Computed properties of In2PbICl5 (P1)

This crystal was modelled from In2PbBr6 (R3) by replacing Br by I, then replacing 83.3% of the I by Cl in an ordered pattern.

We optimised the atoms and lattice with plane-wave PBEsol in our DFT code. We then ran the hybrid HSE06 (VASP) on the result. For comparison we relaxed it with r2SCAN (our DFT code).

Computing times, on virtual CPUs of a shared AMD EPYC server
Method | k-points | One run
PBEsol (our DFT code) | 4×4×4 | 64 s on 1 CPU
r2SCAN (our DFT code) | 4×4×4 | 62 s on 1 CPU
HSE06 (VASP) | 2×2×2 | not given
One run is the wall time to compute the 9-atom cell from scratch, at fixed geometry with those k-points, plus any analysis of its bands, orbitals and charges, which differs between methods.

Spin-orbit coupling is left out of the properties listed below, though the crystal holds I and Pb. The formation energy's elemental references include the I2 molecule.

data_In2PbICl5
_symmetry_space_group_name_H-M 'P1'
_symmetry_Int_Tables_number 1
_cell_length_a 7.073
_cell_length_b 7.208
_cell_length_c 7.249
_cell_angle_alpha 119.62
_cell_angle_beta 117.06
_cell_angle_gamma 90.84
loop_
_atom_site_label
_atom_site_fract_x
_atom_site_fract_y
_atom_site_fract_z
Cl1 0.4531 0.3131 0.4971
Cl2 0.0258 0.5252 0.664
Cl3 0.6739 0.9598 0.1392
I1 0.9909 0.465 0.1267
Cl4 0.1241 0.0308 0.6925
Cl5 0.607 0.8804 0.5785
In1 0.7976 0.1977 0.5923
In2 0.472 0.4923 0.0206
Pb1 0.0098 0.9814 0.9974

At 0 K, PBEsol finds no imaginary vibration at the zone centre. Its PBEsol energy of mixing from In2PbI6 and In2PbCl6 in the R3 structure is +11 meV/atom.

Property | PBEsol | HSE06 | r2SCAN
Band gap (eV) | 1.96 | 2.88 | 2.52
Formation energy (eV/atom) | −1.015 | n/a | −1.192
Volume per atom (Å³) | 30.23 | n/a | 31.38
Mean static permittivity | 15.4 | n/a | n/a
Bulk modulus (GPa) | 10 | n/a | 11

In PBEsol the gap is indirect; the valence edge is mainly In s, I p and Cl p; the conduction edge is mainly In s and Cl p.